Crystal record: Ta3MoSi2 (Fmm2)

The starting structure is that of Ta2Si (I4/mcm), with 1/4 of the Ta replaced by Mo in one ordered arrangement.

The DFT code relaxed the cell in r2SCAN, with the DFT code's soft PAW datasets, plane waves to 500 eV, Gaussian smearing of 0.1 eV. A copy was also relaxed with the hybrid HSE06.

Computing times, on virtual CPUs of a shared AMD EPYC server
Method | k-points | One run
r2SCAN | 10×10×10 | 89 s on 1 CPU
r2SCAN+SOC | 10×10×10 | 1.8 min on 2 CPUs
HSE06 | 8×8×8 | 55 s on 6 CPUs
PBEsol+DMFT (w2dynamics) | 8×8×8 | not given
One run is the wall time to compute the 6-atom cell from scratch, at fixed geometry with those k-points, plus any analysis of its bands, orbitals and charges, which differs between methods. DMFT's k-points and times are for primitive cells, which can have fewer atoms, and one run covers its bands and all the iterations of its loop.

The plasma energy is the unscreened one, from the bands' slopes on the Fermi surface, which was sampled on a fine grid of its own, and not on the k-mesh. It is not the plasmon's energy, which is shifted by transitions between bands. Among metals that have been measured, Drude fits to optical data mostly come within 10% of such values for simple and noble metals. They are up to about 40% lower for transition metals and their compounds, and lower still for strongly correlated ones. The mean over directions is a root mean square. Spin-orbit coupling can matter with Ta: in tests on metals with 5d elements, it lowered the plasma energy by 5% typically and 17% at most. The resistivity is only the part that phonons cause in a perfect, ordered crystal, by the Boltzmann equation with harmonic phonons and no thermal expansion. In tests, half of 74 compounds measured 1.1 to 2 times r2SCAN's value, or 1.2 to 2.1 times PBEsol's, in part from their defects. A quarter measured more, carbides often several times as much, and a few about a third less than was computed. Spin-orbit coupling is left out, and can matter with Ta: in tests with Ta, W, Re, Ir and Pt, leaving it out put the resistivity 4 to 36% low. With a mean free path under about 3 nm a real metal's resistivity begins to saturate. That is left out, and may be why PBEsol puts titanium's and vanadium's about 25% high. Vanadium's is 60% high in r2SCAN, which makes its coupling too strong. The mean over directions is the inverse of the mean conductivity, and is near a polycrystal's value. HSE06 tends to make a metal's bands too wide and its moments too large, so a GGA is often nearer to measurement.

The crystal is orthorhombic (Fmm2). Its primitive cell in POSCAR format:
Ta3MoSi2
1.0
0 4.3013 4.3247
2.5209 0 4.3247
2.5209 4.3013 0
Si Mo Ta
2 1 3
Direct
0.253 0.253 0.247
0.753 0.753 0.747
0.8307 0.8307 0.1693
0.1574 0.1574 0.8426
0.3395 0.6664 0.3336
0.6664 0.3395 0.6605

At 0 K, r2SCAN finds no imaginary vibration in a supercell of 48 atoms.

Method | Formation energy (eV/atom) | Volume per atom (Å³) | Resistivity from phonons at 300 K (mean over directions), in μΩ cm | Drude plasma energy (mean over directions), in eV
r2SCAN | −0.526 | 15.63 | 51.4 | 3.81
HSE06 | −0.571 | 15.58 | n/a | n/a

It has no band gap in r2SCAN, and the states at the Fermi level are mainly Ta d and Mo d. It has none in HSE06 either. Dynamical mean-field theory (PBEsol+DMFT in w2dynamics; U = 3.2 eV and J = 0.53 eV on Mo d) describes the paramagnet at 600 K. Such results depend on U and J. The paramagnet is a Fermi liquid. It has a mass enhancement of 1.0 and no large unscreened d moment.